Relaxed structures: TaNbCN

In TaNbCN, every Ta atom was replaced by Ti, Zr or W. Each began in the structure of TaNbCN, and the atoms and the lattice relaxed within its symmetry.

TaNbCN (Pmma), relaxed in r2SCAN (our DFT code):
{"group": "Pmma", "cell": {"a": 5.465, "b": 3.034, "c": 5.24}, "sites": [["C", "2a", 0, 0, 0], ["N", "2d", 0, 0.5, 0.5], ["Nb", "2f", 0.25, 0.5, 0.1635], ["Ta", "2e", 0.25, 0, 0.6712]]}

TaNbCN (Pmma), relaxed in PBEsol (our DFT code):
{"group": "Pmma", "cell": {"a": 5.418, "b": 3.02, "c": 5.215}, "sites": [["C", "2a", 0, 0, 0], ["N", "2d", 0, 0.5, 0.5], ["Nb", "2f", 0.25, 0.5, 0.1643], ["Ta", "2e", 0.25, 0, 0.6696]]}

TaNbCN (Pmma), relaxed in OFR2 (VASP):
{"group": "Pmma", "cell": {"a": 5.46, "b": 3.027, "c": 5.228}, "sites": [["C", "2a", 0, 0, 0], ["N", "2d", 0, 0.5, 0.5], ["Nb", "2f", 0.25, 0.5, 0.1645], ["Ta", "2e", 0.25, 0, 0.6703]]}

TiNbCN (Pmma), relaxed in PBEsol (our DFT code):
{"group": "Pmma", "cell": {"a": 5.186, "b": 3.013, "c": 5.225}, "sites": [["C", "2a", 0, 0, 0], ["N", "2d", 0, 0.5, 0.5], ["Nb", "2f", 0.25, 0.5, 0.1702], ["Ti", "2e", 0.25, 0, 0.662]]}

TiNbCN (Pmma), relaxed in OFR2 (VASP):
{"group": "Pmma", "cell": {"a": 5.218, "b": 3.023, "c": 5.246}, "sites": [["C", "2a", 0, 0, 0], ["N", "2d", 0, 0.5, 0.5], ["Nb", "2f", 0.25, 0.5, 0.1702], ["Ti", "2e", 0.25, 0, 0.6613]]}

ZrNbCN (Pmma), relaxed in OFR2 (VASP):
{"group": "Pmma", "cell": {"a": 5.408, "b": 3.125, "c": 5.47}, "sites": [["C", "2a", 0, 0, 0], ["N", "2d", 0, 0.5, 0.5], ["Nb", "2f", 0.25, 0.5, 0.1616], ["Zr", "2e", 0.25, 0, 0.6592]]}

WNbCN (Pmma), relaxed in OFR2 (VASP):
{"group": "Pmma", "cell": {"a": 5.536, "b": 2.954, "c": 5.115}, "sites": [["C", "2a", 0, 0, 0], ["N", "2d", 0, 0.5, 0.5], ["Nb", "2f", 0.25, 0.5, 0.173], ["W", "2e", 0.25, 0, 0.6785]]}

WNbCN (Pmma), held on the lattice of TaNbCN, relaxed in r2SCAN (our DFT code):
{"group": "Pmma", "cell": {"a": 5.465, "b": 3.034, "c": 5.24}, "sites": [["C", "2a", 0, 0, 0], ["N", "2d", 0, 0.5, 0.5], ["Nb", "2f", 0.25, 0.5, 0.1759], ["W", "2e", 0.25, 0, 0.6835]]}

WNbCN (Pmma), held on the lattice of TaNbCN, relaxed in PBEsol (our DFT code):
{"group": "Pmma", "cell": {"a": 5.418, "b": 3.021, "c": 5.215}, "sites": [["C", "2a", 0, 0, 0], ["N", "2d", 0, 0.5, 0.5], ["Nb", "2f", 0.25, 0.5, 0.1753], ["W", "2e", 0.25, 0, 0.6821]]}

WNbCN (Pmma), held on the lattice of TaNbCN, relaxed in OFR2 (VASP):
{"group": "Pmma", "cell": {"a": 5.46, "b": 3.028, "c": 5.228}, "sites": [["C", "2a", 0, 0, 0], ["N", "2d", 0, 0.5, 0.5], ["Nb", "2f", 0.25, 0.5, 0.1759], ["W", "2e", 0.25, 0, 0.6824]]}
